Relaxed structures: Nb3Ge

The amount of Sc in Nb3Ge was varied, by putting it in place of one Ge atom in cells of 64, 32 and 16 atoms. In each cell the atoms and the lattice relaxed.

Nb3Ge (Pm-3n), relaxed in SCAN+rVV10 (VASP):
{"group": "Pm-3n", "cell": {"a": 5.121}, "sites": [["Ge", "2a", 0, 0, 0], ["Nb", "6c", 0, 0.5, 0.25]]}

Nb3Ge (Pm-3n), relaxed in LAK (VASP):
{"group": "Pm-3n", "cell": {"a": 5.25}, "sites": [["Ge", "2a", 0, 0, 0], ["Nb", "6c", 0, 0.5, 0.25]]}

Sc substituting for Ge in Nb3Ge (Pm-3n), 6.25% Sc, relaxed in r2SCAN (our DFT code):
{"group": "Pm-3", "cell": {"a": 10.311}, "sites": [["Ge", "1b", 0.5, 0.5, 0.5], ["Ge", "3c", 0, 0.5, 0.5], ["Ge", "3d", 0, 0, 0.5], ["Ge", "8i", 0.2507, 0.2507, 0.2507], ["Nb", "12j", 0, 0.2482, 0.3759], ["Nb", "12j", 0, 0.257, 0.1247], ["Nb", "12k", 0.1233, 0.5, 0.2497], ["Nb", "12k", 0.2504, 0.3762, 0.5], ["Sc", "1a", 0, 0, 0]]}

Sc substituting for Ge in Nb3Ge (Pm-3n), 6.25% Sc, relaxed in PBEsol (our DFT code):
{"group": "Pm-3", "cell": {"a": 10.227}, "sites": [["Ge", "1b", 0.5, 0.5, 0.5], ["Ge", "3c", 0, 0.5, 0.5], ["Ge", "3d", 0, 0, 0.5], ["Ge", "8i", 0.2507, 0.2507, 0.2507], ["Nb", "12j", 0, 0.2485, 0.3755], ["Nb", "12j", 0, 0.2567, 0.1258], ["Nb", "12k", 0.1244, 0.5, 0.2497], ["Nb", "12k", 0.2504, 0.3758, 0.5], ["Sc", "1a", 0, 0, 0]]}

Sc substituting for Ge in Nb3Ge (Pm-3n), 6.25% Sc, relaxed in HSE06 (our DFT code):
{"group": "Pm-3", "cell": {"a": 10.276}, "sites": [["Ge", "1b", 0.5, 0.5, 0.5], ["Ge", "3c", 0, 0.5, 0.5], ["Ge", "3d", 0, 0, 0.5], ["Ge", "8i", 0.2508, 0.2508, 0.2508], ["Nb", "12j", 0, 0.2475, 0.3754], ["Nb", "12j", 0, 0.2579, 0.1234], ["Nb", "12k", 0.1226, 0.5, 0.2484], ["Nb", "12k", 0.2511, 0.3761, 0.5], ["Sc", "1a", 0, 0, 0]]}

Sc substituting for Ge in Nb3Ge (Pm-3n), 6.25% Sc, relaxed in HSEsol (our DFT code):
{"group": "Pm-3", "cell": {"a": 10.203}, "sites": [["Ge", "1b", 0.5, 0.5, 0.5], ["Ge", "3c", 0, 0.5, 0.5], ["Ge", "3d", 0, 0, 0.5], ["Ge", "8i", 0.2508, 0.2508, 0.2508], ["Nb", "12j", 0, 0.2478, 0.3756], ["Nb", "12j", 0, 0.2576, 0.1235], ["Nb", "12k", 0.1221, 0.5, 0.2488], ["Nb", "12k", 0.2509, 0.3767, 0.5], ["Sc", "1a", 0, 0, 0]]}

Sc substituting for Ge in Nb3Ge (Pm-3n), 12.5% Sc, relaxed in r2SCAN (our DFT code):
{"group": "Im-3", "cell": {"a": 10.334}, "sites": [["Ge", "6b", 0, 0, 0.5], ["Ge", "8c", 0.25, 0.25, 0.25], ["Nb", "24g", 0, 0.2484, 0.3762], ["Nb", "24g", 0, 0.2568, 0.1248], ["Sc", "2a", 0, 0, 0]]}

Sc substituting for Ge in Nb3Ge (Pm-3n), 12.5% Sc, relaxed in PBEsol (our DFT code):
{"group": "Im-3", "cell": {"a": 10.249}, "sites": [["Ge", "6b", 0, 0, 0.5], ["Ge", "8c", 0.25, 0.25, 0.25], ["Nb", "24g", 0, 0.2485, 0.3756], ["Nb", "24g", 0, 0.2564, 0.1252], ["Sc", "2a", 0, 0, 0]]}

Sc substituting for Ge in Nb3Ge (Pm-3n), 12.5% Sc, relaxed in HSE06 (our DFT code):
{"group": "Im-3", "cell": {"a": 10.298}, "sites": [["Ge", "6b", 0, 0, 0.5], ["Ge", "8c", 0.25, 0.25, 0.25], ["Nb", "24g", 0, 0.2483, 0.3763], ["Nb", "24g", 0, 0.2577, 0.1241], ["Sc", "2a", 0, 0, 0]]}

Sc substituting for Ge in Nb3Ge (Pm-3n), 12.5% Sc, relaxed in HSEsol (our DFT code):
{"group": "Im-3", "cell": {"a": 10.225}, "sites": [["Ge", "6b", 0, 0, 0.5], ["Ge", "8c", 0.25, 0.25, 0.25], ["Nb", "24g", 0, 0.2486, 0.3762], ["Nb", "24g", 0, 0.2575, 0.1239], ["Sc", "2a", 0, 0, 0]]}

Sc substituting for Ge in Nb3Ge (Pm-3n), 25% Sc, relaxed in r2SCAN (our DFT code):
{"group": "Fm-3", "cell": {"a": 10.381}, "sites": [["Ge", "4b", 0, 0, 0.5], ["Ge", "8c", 0.25, 0.25, 0.25], ["Nb", "48h", 0, 0.1246, 0.2567], ["Sc", "4a", 0, 0, 0]]}

Sc substituting for Ge in Nb3Ge (Pm-3n), 25% Sc, relaxed in PBEsol (our DFT code):
{"group": "Fm-3", "cell": {"a": 10.289}, "sites": [["Ge", "4b", 0, 0, 0.5], ["Ge", "8c", 0.25, 0.25, 0.25], ["Nb", "48h", 0, 0.1252, 0.2564], ["Sc", "4a", 0, 0, 0]]}

Sc substituting for Ge in Nb3Ge (Pm-3n), 25% Sc, relaxed in LDA (Quantum ESPRESSO):
{"group": "Fm-3", "cell": {"a": 10.211}, "sites": [["Ge", "4b", 0, 0, 0.5], ["Ge", "8c", 0.25, 0.25, 0.25], ["Nb", "48h", 0, 0.1251, 0.2561], ["Sc", "4a", 0, 0, 0]]}

Sc substituting for Ge in Nb3Ge (Pm-3n), 25% Sc, relaxed in SCAN+rVV10 (VASP):
{"group": "Fm-3", "cell": {"a": 10.327}, "sites": [["Ge", "4b", 0, 0, 0.5], ["Ge", "8c", 0.25, 0.25, 0.25], ["Nb", "48h", 0, 0.1249, 0.257], ["Sc", "4a", 0, 0, 0]]}

Sc substituting for Ge in Nb3Ge (Pm-3n), 25% Sc, relaxed in LAK (VASP):
{"group": "Fm-3", "cell": {"a": 10.587}, "sites": [["Ge", "4b", 0, 0, 0.5], ["Ge", "8c", 0.25, 0.25, 0.25], ["Nb", "48h", 0, 0.1245, 0.2571], ["Sc", "4a", 0, 0, 0]]}

Sc substituting for Ge in Nb3Ge (Pm-3n), 25% Sc, relaxed in HSE06 (our DFT code):
{"group": "Fm-3", "cell": {"a": 10.348}, "sites": [["Ge", "4b", 0, 0, 0.5], ["Ge", "8c", 0.25, 0.25, 0.25], ["Nb", "48h", 0, 0.1241, 0.2574], ["Sc", "4a", 0, 0, 0]]}

Sc substituting for Ge in Nb3Ge (Pm-3n), 25% Sc, relaxed in HSEsol (our DFT code):
{"group": "Fm-3", "cell": {"a": 10.274}, "sites": [["Ge", "4b", 0, 0, 0.5], ["Ge", "8c", 0.25, 0.25, 0.25], ["Nb", "48h", 0, 0.1242, 0.2572], ["Sc", "4a", 0, 0, 0]]}
